Relaxed structures: ScAlN2

Shear strain was applied to ScAlN2 between [100] and [001]. The strain is the decrease of the right angle between them, in hundredths of a radian. Indices refer to the conventional cell of the ordered crystal (P4/mmm). On the cubic axes of the simpler crystal in which Al and Sc aren't told apart, [001] is of the type <100> and [100] is of the type <110>. Only the atoms relaxed in the strained cells.

ScAlN2 (P4/mmm), relaxed in optB86b-vdW (VASP):
{"group": "P4/mmm", "cell": {"a": 3.049, "c": 4.331}, "sites": [["Al", "1a", 0, 0, 0], ["N", "1b", 0, 0, 0.5], ["N", "1c", 0.5, 0.5, 0], ["Sc", "1d", 0.5, 0.5, 0.5]]}

ScAlN2 (P4/mmm), relaxed in vdW-DF-C09 (SIESTA):
{"group": "P4/mmm", "cell": {"a": 3.045, "c": 4.322}, "sites": [["Al", "1a", 0, 0, 0], ["N", "1b", 0, 0, 0.5], ["N", "1c", 0.5, 0.5, 0], ["Sc", "1d", 0.5, 0.5, 0.5]]}

ScAlN2 (P4/mmm), +1.5% shear strain between [100] and [001], relaxed in r2SCAN (our DFT code):
{"group": "P2/m", "cell": {"a": 3.045, "b": 3.045, "c": 4.319, "beta": 90.86}, "sites": [["Al", "1a", 0, 0, 0], ["N", "1c", 0, 0, 0.5], ["N", "1e", 0.5, 0.5, 0], ["Sc", "1h", 0.5, 0.5, 0.5]]}

ScAlN2 (P4/mmm), +1.5% shear strain between [100] and [001], relaxed in PBEsol (our DFT code):
{"group": "P2/m", "cell": {"a": 3.034, "b": 3.034, "c": 4.31, "beta": 90.86}, "sites": [["Al", "1a", 0, 0, 0], ["N", "1c", 0, 0, 0.5], ["N", "1e", 0.5, 0.5, 0], ["Sc", "1h", 0.5, 0.5, 0.5]]}

ScAlN2 (P4/mmm), +1.5% shear strain between [100] and [001], relaxed in optB86b-vdW (VASP):
{"group": "P2/m", "cell": {"a": 3.049, "b": 3.049, "c": 4.331, "beta": 90.86}, "sites": [["Al", "1a", 0, 0, 0], ["N", "1c", 0, 0, 0.5], ["N", "1e", 0.5, 0.5, 0], ["Sc", "1h", 0.5, 0.5, 0.5]]}

ScAlN2 (P4/mmm), +1.5% shear strain between [100] and [001], relaxed in SCAN (VASP):
{"group": "P2/m", "cell": {"a": 3.046, "b": 3.046, "c": 4.322, "beta": 90.86}, "sites": [["Al", "1a", 0, 0, 0], ["N", "1c", 0, 0, 0.5], ["N", "1e", 0.5, 0.5, 0], ["Sc", "1h", 0.5, 0.5, 0.5]]}

ScAlN2 (P4/mmm), +1.5% shear strain between [100] and [001], relaxed in vdW-DF-C09 (SIESTA):
{"group": "P2/m", "cell": {"a": 3.045, "b": 3.045, "c": 4.322, "beta": 90.86}, "sites": [["Al", "1a", 0, 0, 0], ["N", "1c", 0, 0, 0.5], ["N", "1e", 0.5, 0.5, 0], ["Sc", "1h", 0.5, 0.5, 0.5]]}

ScAlN2 (P4/mmm), +3% shear strain between [100] and [001], relaxed in r2SCAN (our DFT code):
{"group": "P2/m", "cell": {"a": 3.045, "b": 3.045, "c": 4.319, "beta": 91.72}, "sites": [["Al", "1a", 0, 0, 0], ["N", "1c", 0, 0, 0.5], ["N", "1e", 0.5, 0.5, 0], ["Sc", "1h", 0.5, 0.5, 0.5]]}

ScAlN2 (P4/mmm), +3% shear strain between [100] and [001], relaxed in PBEsol (our DFT code):
{"group": "P2/m", "cell": {"a": 3.034, "b": 3.034, "c": 4.31, "beta": 91.72}, "sites": [["Al", "1a", 0, 0, 0], ["N", "1c", 0, 0, 0.5], ["N", "1e", 0.5, 0.5, 0], ["Sc", "1h", 0.5, 0.5, 0.5]]}

ScAlN2 (P4/mmm), +3% shear strain between [100] and [001], relaxed in optB86b-vdW (VASP):
{"group": "P2/m", "cell": {"a": 3.049, "b": 3.049, "c": 4.331, "beta": 91.72}, "sites": [["Al", "1a", 0, 0, 0], ["N", "1c", 0, 0, 0.5], ["N", "1e", 0.5, 0.5, 0], ["Sc", "1h", 0.5, 0.5, 0.5]]}

ScAlN2 (P4/mmm), +3% shear strain between [100] and [001], relaxed in SCAN (VASP):
{"group": "P2/m", "cell": {"a": 3.047, "b": 3.046, "c": 4.322, "beta": 91.72}, "sites": [["Al", "1a", 0, 0, 0], ["N", "1c", 0, 0, 0.5], ["N", "1e", 0.5, 0.5, 0], ["Sc", "1h", 0.5, 0.5, 0.5]]}

ScAlN2 (P4/mmm), +3% shear strain between [100] and [001], relaxed in vdW-DF-C09 (SIESTA):
{"group": "P2/m", "cell": {"a": 3.045, "b": 3.045, "c": 4.322, "beta": 91.72}, "sites": [["Al", "1a", 0, 0, 0], ["N", "1c", 0, 0, 0.5], ["N", "1e", 0.5, 0.5, 0], ["Sc", "1h", 0.5, 0.5, 0.5]]}

ScAlN2 (P4/mmm), +4.5% shear strain between [100] and [001], relaxed in r2SCAN (our DFT code):
{"group": "P2/m", "cell": {"a": 3.045, "b": 3.045, "c": 4.32, "beta": 92.58}, "sites": [["Al", "1a", 0, 0, 0], ["N", "1c", 0, 0, 0.5], ["N", "1e", 0.5, 0.5, 0], ["Sc", "1h", 0.5, 0.5, 0.5]]}

ScAlN2 (P4/mmm), +4.5% shear strain between [100] and [001], relaxed in PBEsol (our DFT code):
{"group": "P2/m", "cell": {"a": 3.034, "b": 3.034, "c": 4.311, "beta": 92.58}, "sites": [["Al", "1a", 0, 0, 0], ["N", "1c", 0, 0, 0.5], ["N", "1e", 0.5, 0.5, 0], ["Sc", "1h", 0.5, 0.5, 0.5]]}

ScAlN2 (P4/mmm), +4.5% shear strain between [100] and [001], relaxed in optB86b-vdW (VASP):
{"group": "P2/m", "cell": {"a": 3.049, "b": 3.049, "c": 4.332, "beta": 92.58}, "sites": [["Al", "1a", 0, 0, 0], ["N", "1c", 0, 0, 0.5], ["N", "1e", 0.5, 0.5, 0], ["Sc", "1h", 0.5, 0.5, 0.5]]}

ScAlN2 (P4/mmm), +4.5% shear strain between [100] and [001], relaxed in SCAN (VASP):
{"group": "P2/m", "cell": {"a": 3.047, "b": 3.046, "c": 4.323, "beta": 92.58}, "sites": [["Al", "1a", 0, 0, 0], ["N", "1c", 0, 0, 0.5], ["N", "1e", 0.5, 0.5, 0], ["Sc", "1h", 0.5, 0.5, 0.5]]}

ScAlN2 (P4/mmm), +4.5% shear strain between [100] and [001], relaxed in vdW-DF-C09 (SIESTA):
{"group": "P2/m", "cell": {"a": 3.045, "b": 3.045, "c": 4.323, "beta": 92.58}, "sites": [["Al", "1a", 0, 0, 0], ["N", "1c", 0, 0, 0.5], ["N", "1e", 0.5, 0.5, 0], ["Sc", "1h", 0.5, 0.5, 0.5]]}
